Relaxed structures: ScTiIr

One point defect at a time was put into ScTiIr: Sc vacancy; Ir vacancy (9-fold site). The perfect cell has 27 atoms. Its lattice was held, and the atoms relaxed.

ScTiIr (P31m), relaxed in r2SCAN (our DFT code):
{"group": "P31m", "cell": {"a": 6.552, "c": 4.378}, "sites": [["Ir", "1a", 0, 0, 0.0001], ["Ir", "2b", "1/3", "2/3", 0.5003], ["Sc", "3c", 0, 0.4232, 0.9999], ["Ti", "3c", 0, 0.7482, 0.4998]]}

ScTiIr (P31m), relaxed in PBEsol (VASP):
{"group": "P31m", "cell": {"a": 6.503, "c": 4.329}, "sites": [["Ir", "1a", 0, 0, 0.9999], ["Ir", "2b", "1/3", "2/3", 0.4996], ["Sc", "3c", 0, 0.5757, 0.0001], ["Ti", "3c", 0, 0.2501, 0.5002]]}

ScTiIr (P31m), relaxed in LDA (our DFT code):
{"group": "P31m", "cell": {"a": 6.437, "c": 4.294}, "sites": [["Ir", "1a", 0, 0, 0.9999], ["Ir", "2b", "1/3", "2/3", 0.4995], ["Sc", "3c", 0, 0.575, 0.0001], ["Ti", "3c", 0, 0.2498, 0.5003]]}

A neutral Sc vacancy in ScTiIr (P31m), 27-atom cell, relaxed in r2SCAN (our DFT code):
26
Lattice="6.5518 0 4.3776 -3.2759 5.674 4.3776 -3.2759 -5.674 4.3776" pbc="T T T"
Ti -0.954 1.653 1.831
Ti -0.77 -1.364 2.201
Ti 1.566 -0.015 2.201
Sc -1.817 -3.263 4.386
Sc 1.403 -2.43 4.398
Sc 3.735 -0.058 4.386
Sc -2.697 -0.005 4.367
Sc 1.353 2.333 4.367
Sc -1.874 3.246 4.351
Ir 0.019 -0.033 4.456
Ir -0.057 -3.878 6.529
Ir 3.387 -1.89 6.529
Ir -3.138 -1.832 6.61
Ti -0.72 -1.454 6.633
Ti 1.619 -0.104 6.633
Ti -0.83 1.438 6.593
Ir 3.156 1.802 6.61
Ir -3.279 1.896 6.561
Ir -0.002 3.787 6.561
Ti 2.417 -4.186 6.691
Sc -2.786 0.003 8.776
Ir -0.073 0.127 8.807
Sc 1.39 2.415 8.776
Ti -0.814 -1.437 10.899
Ti 1.652 -0.013 10.899
Ir 0.001 -0.002 13.107

A neutral Sc vacancy in ScTiIr (P31m), 27-atom cell, relaxed in PBEsol (VASP):
26
Lattice="6.5033 0 4.3289 -3.2516 5.632 4.3289 -3.2516 -5.632 4.3289" pbc="T T T"
Ti -0.923 1.599 1.853
Ti -0.77 -1.347 2.175
Ti 1.552 -0.007 2.175
Sc -1.806 -3.234 4.34
Sc 3.704 -0.053 4.34
Sc -2.692 -0.01 4.318
Sc 1.354 2.327 4.318
Sc -1.855 3.213 4.296
Sc 1.395 -2.416 4.35
Ir 0.006 -0.01 4.382
Ir -0.048 -3.839 6.46
Ir 3.349 -1.878 6.46
Ir -3.114 -1.83 6.54
Ti -0.824 1.428 6.505
Ir 3.142 1.782 6.54
Ir -3.262 1.882 6.486
Ir 0.002 3.766 6.486
Ti 2.404 -4.164 6.625
Ti -0.705 -1.43 6.574
Ti 1.591 -0.105 6.574
Sc -2.778 0.005 8.672
Ir -0.084 0.145 8.707
Sc 1.384 2.408 8.672
Ti -0.794 -1.425 10.766
Ti 1.631 -0.024 10.766
Ir 0.013 -0.023 12.955

A neutral Sc vacancy in ScTiIr (P31m), 27-atom cell, relaxed in LDA (our DFT code):
26
Lattice="6.4373 0 4.2943 -3.2186 5.5748 4.2943 -3.2186 -5.5748 4.2943" pbc="T T T"
Ti -0.916 1.587 1.841
Ti -0.757 -1.328 2.155
Ti 1.529 -0.009 2.155
Sc -1.789 -3.197 4.306
Sc 1.384 -2.398 4.315
Sc -2.665 -0.018 4.287
Ir 0 0 4.348
Sc 3.663 -0.049 4.306
Sc 1.348 2.299 4.287
Sc -1.833 3.175 4.255
Ir -0.05 -3.807 6.404
Ir 3.322 -1.86 6.404
Ti -0.822 1.424 6.445
Ir -3.238 1.859 6.429
Ir 0.009 3.733 6.429
Ir -3.068 -1.817 6.498
Ti -0.68 -1.415 6.538
Ti 1.565 -0.119 6.538
Ir 3.108 1.748 6.498
Ti 2.373 -4.11 6.578
Sc -2.755 0.006 8.598
Ir -0.099 0.171 8.64
Sc 1.373 2.388 8.598
Ti -0.773 -1.414 10.67
Ti 1.611 -0.038 10.67
Ir 0.012 -0.021 12.844

A neutral Ir vacancy (9-fold site) in ScTiIr (P31m), 27-atom cell, relaxed in r2SCAN (our DFT code):
{"group": "R3m", "cell": {"a": 11.348, "c": 13.133}, "sites": [["Ir", "3a", 0, 0, 0.3351], ["Ir", "3a", 0, 0, 0.6629], ["Ir", "18c", 0.0016, 0.3367, 0.5003], ["Sc", "9b", 0.0496, 0.5248, 0.9993], ["Sc", "9b", 0.0525, 0.5263, 0.3313], ["Sc", "9b", 0.0629, 0.5315, 0.6691], ["Ti", "9b", 0.1682, 0.0841, 0.825], ["Ti", "9b", 0.1697, 0.0849, 0.4973], ["Ti", "9b", 0.1712, 0.0856, 0.1782]]}

A neutral Ir vacancy (9-fold site) in ScTiIr (P31m), 27-atom cell, relaxed in PBEsol (VASP):
{"group": "R3m", "cell": {"a": 11.264, "c": 12.987}, "sites": [["Ir", "3a", 0, 0, 0.3349], ["Ir", "3a", 0, 0, 0.6639], ["Ir", "18c", 0.0011, 0.3359, 0.5], ["Sc", "9b", 0.0495, 0.5247, 0.9996], ["Sc", "9b", 0.0531, 0.5266, 0.3322], ["Sc", "9b", 0.0622, 0.5311, 0.668], ["Ti", "9b", 0.167, 0.0835, 0.8288], ["Ti", "9b", 0.1684, 0.0842, 0.4973], ["Ti", "9b", 0.1692, 0.0846, 0.1745]]}

A neutral Ir vacancy (9-fold site) in ScTiIr (P31m), 27-atom cell, relaxed in LDA (our DFT code):
{"group": "R3m", "cell": {"a": 11.15, "c": 12.883}, "sites": [["Ir", "3a", 0, 0, 0.3354], ["Ir", "3a", 0, 0, 0.6635], ["Ir", "18c", 0.001, 0.3358, 0.4998], ["Sc", "9b", 0.0493, 0.5247, 0], ["Sc", "9b", 0.0535, 0.5267, 0.3324], ["Sc", "9b", 0.062, 0.531, 0.6675], ["Ti", "9b", 0.1662, 0.0831, 0.831], ["Ti", "9b", 0.1682, 0.0841, 0.1725], ["Ti", "9b", 0.1687, 0.0844, 0.4973]]}
